Crystal record: GaAl6N3As4 (R3m)

This crystal was modelled from GaAl6N3P4 (R3m; itself made from AlP by substitution) by replacing P by As.

Method
We optimised the atoms and lattice with plane-wave r2SCAN in our DFT code, keeping the symmetry. For comparison we relaxed it with PBEsol (our DFT code) and the machine-learned potential PET-MAD-S 1.6.

Computing times, on virtual CPUs of a shared AMD EPYC server
Method | k-points | One run
r2SCAN (our DFT code) | 10×10×10 | 5 min on 2 CPUs
r2SCAN (VASP) | 10×10×10 | not given
PBEsol (our DFT code) | 10×10×10 | 2.9 min on 2 CPUs
r2SCAN+rVV10 (our DFT code) | 10×10×10 | 3.2 min on 2 CPUs
HLE17 (VASP) | 10×10×10 | not given
HISS (our DFT code) | 6×6×6 | 67 s on 8 CPUs
HSE06 (our DFT code) | 10×10×10 | 2.5 min on 16 CPUs
PET-MAD-S 1.6 | n/a | under 1 s on 1 CPU
One run is the wall time to compute the 14-atom cell from scratch, at fixed geometry with those k-points, plus any analysis of its bands, orbitals and charges, which differs between methods.

The density of states is a broadened average over interpolated bands, and can be 20% or more from the value at the Fermi level itself.

Structure
The crystal is trigonal, R3m (No. 160, hexagonal axes), with a = 3.628 Å, c = 63.339 Å. Its sites are N 3a (0, 0, 0.6771), 3a (0, 0, 0.1030), 3a (0, 0, 0.9712); Al 3a (0, 0, 0.7067), 3a (0, 0, 0.4283), 3a (0, 0, 0.1328), 3a (0, 0, 0.8543), 3a (0, 0, 0.5756), 3a (0, 0, 0.2969); As 3a (0, 0, 0.3902), 3a (0, 0, 0.8162), 3a (0, 0, 0.5373), 3a (0, 0, 0.2585); Ga 3a (0, 0, 0.0019).

Properties
Method | Formation energy (eV/atom) | Volume per atom (Å³) | Bulk modulus (GPa) | Density of states within 0.4 eV of E_F (states/eV per atom)
r2SCAN | −0.484 | 17.19 | n/a | 0.07
PBEsol | −0.357 | 17.12 | n/a | 0.11
PET-MAD-S 1.6 | −0.490 | 17.15 | 97 | n/a

It has no band gap in r2SCAN, and the states at the Fermi level are mainly As p. It has none in HSE06 either.

Stability
At 0 K, PET-MAD-S 1.6 finds no imaginary vibration in a supercell of 56 atoms.